Relaxed structures: Ir2AuZn3

In Ir2AuZn3, a fraction x of the Au atoms was replaced by Pd. Every composition used one cell of 12 atoms with 2 of these sites, and the atoms and the lattice relaxed.

Ir2AuZn3 (P4/mmm), relaxed in HSEsol:
{"group": "P4/mmm", "cell": {"a": 3.069, "c": 8.832}, "sites": [["Au", "1a", 0, 0, 0], ["Ir", "2g", 0, 0, 0.3351], ["Zn", "1d", 0.5, 0.5, 0.5], ["Zn", "2h", 0.5, 0.5, 0.1833]]}

Ir4PdAuZn6 (I4/mmm), relaxed in PBEsol:
{"group": "I4/mmm", "cell": {"a": 4.288, "c": 17.882}, "sites": [["Au", "2b", 0, 0, 0.5], ["Ir", "4e", 0, 0, 0.1675], ["Ir", "4e", 0, 0, 0.3329], ["Pd", "2a", 0, 0, 0], ["Zn", "4d", 0, 0.5, 0.25], ["Zn", "8g", 0, 0.5, 0.0877]]}

Ir4PdAuZn6 (I4/mmm), relaxed in HSE06:
{"group": "I4/mmm", "cell": {"a": 4.323, "c": 17.984}, "sites": [["Au", "2b", 0, 0, 0.5], ["Ir", "4e", 0, 0, 0.1679], ["Ir", "4e", 0, 0, 0.3328], ["Pd", "2a", 0, 0, 0], ["Zn", "4d", 0, 0.5, 0.25], ["Zn", "8g", 0, 0.5, 0.0894]]}

Ir4PdAuZn6 (I4/mmm), relaxed in HSEsol:
{"group": "I4/mmm", "cell": {"a": 4.281, "c": 17.806}, "sites": [["Au", "2b", 0, 0, 0.5], ["Ir", "4e", 0, 0, 0.1678], ["Ir", "4e", 0, 0, 0.3329], ["Pd", "2a", 0, 0, 0], ["Zn", "4d", 0, 0.5, 0.25], ["Zn", "8g", 0, 0.5, 0.0888]]}

Ir2PdZn3 (P4/mmm), relaxed in r2SCAN:
{"group": "P4/mmm", "cell": {"a": 3.017, "c": 8.988}, "sites": [["Ir", "2g", 0, 0, 0.3337], ["Pd", "1a", 0, 0, 0], ["Zn", "1d", 0.5, 0.5, 0.5], ["Zn", "2h", 0.5, 0.5, 0.1709]]}
